Relaxed structures: Mg2Zn3O5

In Mg2Zn3O5, every Zn atom was replaced by Co, Cu or Cd. Each began in the structure of Mg2Zn3O5, and the atoms and the lattice relaxed within its symmetry.

Mg2Cd3O5 (Imm2), relaxed in PBEsol (VASP):
{"group": "Imm2", "cell": {"a": 3.408, "b": 17.205, "c": 4.898}, "sites": [["Cd", "2b", 0, 0.5, 0.0026], ["Cd", "4d", 0, 0.3013, 0.9919], ["Mg", "4d", 0, 0.0969, 0.0026], ["O", "2a", 0, 0, 0.785], ["O", "4d", 0, 0.1906, 0.7727], ["O", "4d", 0, 0.4014, 0.714]]}

Mg2Cd3O5 (Imm2), held on the lattice of Mg2Zn3O5, relaxed in PBEsol (VASP):
{"group": "Imm2", "cell": {"a": 3.244, "b": 16.176, "c": 4.516}, "sites": [["Cd", "2a", 0, 0, 0.9879], ["Cd", "4d", 0, 0.2024, 0.0196], ["Mg", "4d", 0, 0.4042, 0.9856], ["O", "2b", 0, 0.5, 0.2054], ["O", "4d", 0, 0.0984, 0.2873], ["O", "4d", 0, 0.3148, 0.2358]]}
